Relaxed structures: Ru2Al9

Hydrostatic pressure was applied to Ru2Al9. The atoms and the lattice relaxed at each pressure.

Ru2Al9 (P21/c), at 1.5 GPa, relaxed in PBE:
{"group": "P2_1/c", "cell": {"a": 6.304, "b": 6.498, "c": 8.778, "beta": 96.04}, "sites": [["Al", "2b", 0.5, 0, 0], ["Al", "4e", 0.0966, 0.0294, 0.7323], ["Al", "4e", 0.1129, 0.6929, 0.5051], ["Al", "4e", 0.2781, 0.1122, 0.4578], ["Al", "4e", 0.4086, 0.7035, 0.7758], ["Ru", "4e", 0.2362, 0.1227, 0.1675]]}

Ru2Al9 (P21/c), at 3 GPa, relaxed in PBE:
{"group": "P2_1/c", "cell": {"a": 6.274, "b": 6.479, "c": 8.726, "beta": 96.24}, "sites": [["Al", "2b", 0.5, 0, 0], ["Al", "4e", 0.0978, 0.0294, 0.7332], ["Al", "4e", 0.1129, 0.6947, 0.5058], ["Al", "4e", 0.2799, 0.1106, 0.4586], ["Al", "4e", 0.4079, 0.7046, 0.7752], ["Ru", "4e", 0.2359, 0.1226, 0.1675]]}

Ru2Al9 (P21/c), at 6 GPa, relaxed in PBE:
{"group": "P2_1/c", "cell": {"a": 6.226, "b": 6.443, "c": 8.626, "beta": 96.62}, "sites": [["Al", "2b", 0.5, 0, 0], ["Al", "4e", 0.1001, 0.0298, 0.7351], ["Al", "4e", 0.1133, 0.6982, 0.5066], ["Al", "4e", 0.2827, 0.1079, 0.4599], ["Al", "4e", 0.407, 0.7066, 0.7743], ["Ru", "4e", 0.2352, 0.1222, 0.1673]]}
